Relaxed structures: Ta3Ge5

In Ta3Ge5, every Ge atom was replaced by Al, Si or As. Each began in the structure of Ta3Ge5, and the atoms and the lattice relaxed within its symmetry.

Ta3Ge5 (P4/mmm), unstable to distortion according to a learned potential, relaxed in PBEsol (VASP):
{"group": "P4/mmm", "cell": {"a": 4.285, "c": 7.204}, "sites": [["Ge", "1a", 0, 0, 0], ["Ge", "4i", 0, 0.5, 0.2535], ["Ta", "1b", 0, 0, 0.5], ["Ta", "1c", 0.5, 0.5, 0], ["Ta", "1d", 0.5, 0.5, 0.5]]}

Ta3Al5 (P4/mmm), relaxed in r2SCAN (VASP):
{"group": "P4/mmm", "cell": {"a": 3.956, "c": 8.256}, "sites": [["Al", "1a", 0, 0, 0], ["Al", "4i", 0, 0.5, 0.2495], ["Ta", "1b", 0, 0, 0.5], ["Ta", "1c", 0.5, 0.5, 0], ["Ta", "1d", 0.5, 0.5, 0.5]]}

Ta3Si5 (P4/mmm), unstable to distortion according to a learned potential, relaxed in PBEsol (VASP):
{"group": "P4/mmm", "cell": {"a": 4.024, "c": 7.34}, "sites": [["Si", "1a", 0, 0, 0], ["Si", "4i", 0, 0.5, 0.2468], ["Ta", "1b", 0, 0, 0.5], ["Ta", "1c", 0.5, 0.5, 0], ["Ta", "1d", 0.5, 0.5, 0.5]]}

Ta3As5 (P4/mmm), unstable to distortion according to a learned potential, relaxed in r2SCAN (VASP):
{"group": "P4/mmm", "cell": {"a": 4.603, "c": 6.426}, "sites": [["As", "1a", 0, 0, 0], ["As", "4i", 0, 0.5, 0.2676], ["Ta", "1b", 0, 0, 0.5], ["Ta", "1c", 0.5, 0.5, 0], ["Ta", "1d", 0.5, 0.5, 0.5]]}

Ta3As5 (P4/mmm), unstable to distortion according to a learned potential, relaxed in PBEsol (VASP):
{"group": "P4/mmm", "cell": {"a": 4.568, "c": 6.388}, "sites": [["As", "1a", 0, 0, 0], ["As", "4i", 0, 0.5, 0.2661], ["Ta", "1b", 0, 0, 0.5], ["Ta", "1c", 0.5, 0.5, 0], ["Ta", "1d", 0.5, 0.5, 0.5]]}

Ta3Si5 (P4/mmm), held on the lattice of Ta3Ge5, relaxed in r2SCAN (VASP):
{"group": "P4/mmm", "cell": {"a": 4.29, "c": 7.289}, "sites": [["Si", "1a", 0, 0, 0], ["Si", "4i", 0, 0.5, 0.2491], ["Ta", "1b", 0, 0, 0.5], ["Ta", "1c", 0.5, 0.5, 0], ["Ta", "1d", 0.5, 0.5, 0.5]]}

Ta3Si5 (P4/mmm), held on the lattice of Ta3Ge5, relaxed in PBEsol (VASP):
{"group": "P4/mmm", "cell": {"a": 4.285, "c": 7.204}, "sites": [["Si", "1a", 0, 0, 0], ["Si", "4i", 0, 0.5, 0.2501], ["Ta", "1b", 0, 0, 0.5], ["Ta", "1c", 0.5, 0.5, 0], ["Ta", "1d", 0.5, 0.5, 0.5]]}
